TiMo2S4Se2 (P-3m1)

This crystal was modelled from TiSn2S4Se2 (P-3m1; itself made from SnS2 by substitution) by replacing Sn by Mo.

Method
rVV10: plane-wave DFT, gave the structure
HSE06: hybrid DFT, at the rVV10 geometry
r2SCAN+rVV10: meta-GGA DFT, relaxed for itself

Computing times, on virtual CPUs of a shared AMD EPYC server
Method | k-points | One run
rVV10 | 10×10×2 | 35 s on 1 CPU
r2SCAN+rVV10 | 10×10×2 | 31 s on 1 CPU
HISS | 5×5×1 | 50 s on 1 CPU
HSE06 | 10×10×2 | 44 s on 6 CPUs
PBEsol+DMFT (w2dynamics) | 12×12×2 | not given
One run is the wall time to compute the 9-atom cell from scratch, at fixed geometry with those k-points, plus any analysis of its bands, orbitals and charges, which differs between methods. DMFT's k-points and times are for primitive cells, which can have fewer atoms, and one run covers its bands and all the iterations of its loop.

A machine-learned potential finds that this structure, once disturbed, distorts and gains at least 73 meV per atom. The formation energy's elemental references include the S8 molecule. HSE06 tends to make a metal's bands too wide and its moments too large, so a GGA is often nearer to measurement. The density of states is a broadened average over interpolated bands, and can be 20% or more from the value at the Fermi level itself. The geometry comes from the rVV10 functional, which tends to make lattice constants too large, by up to about 3%.

Structure
The crystal is trigonal (P-3m1). Its primitive cell in extended XYZ format, in Å:
9
Lattice="3.357 0 0 -1.6785 2.9073 0 0 0 18.1176" pbc="T T T"
S 0 1.938 1.461
S 1.679 0.969 4.262
S 0 1.938 13.855
S 1.679 0.969 16.657
Ti 0 0 0
Se 0 1.938 7.494
Se 1.679 0.969 10.624
Mo 0 0 5.756
Mo 0 0 12.361

Properties
Property | rVV10 | HSE06 | r2SCAN+rVV10
Formation energy (eV/atom) | −0.836 | n/a | −0.948
Volume per atom (Å³) | 19.65 | n/a | 19.15
Bulk modulus (GPa) | 46 | n/a | 44
Density of states at E_F (states/eV per atom) | 0.48 | 0.25 | 0.40
Shear modulus (GPa) | 29 | n/a | 32
Highest phonon at Γ (cm⁻¹) | 392 | n/a | 424

It has no band gap in rVV10, and the states at the Fermi level are mainly Mo d and Se p. It has none in HSE06 either. Dynamical mean-field theory (PBEsol+DMFT in w2dynamics; U = 3.2 eV and J = 0.53 eV on Mo d; U = 3.7 eV and J = 0.57 eV on Ti d; a static U of 3 eV on S p and 3 eV on Se p) describes the paramagnet at 600 K. Such results depend on U and J, and some true Mott insulators stay metals. The paramagnet is a Fermi liquid. It has a mass enhancement of 1.1 and no large unscreened d moment.

Stability
At 0 K, rVV10 finds no imaginary vibration at the zone centre.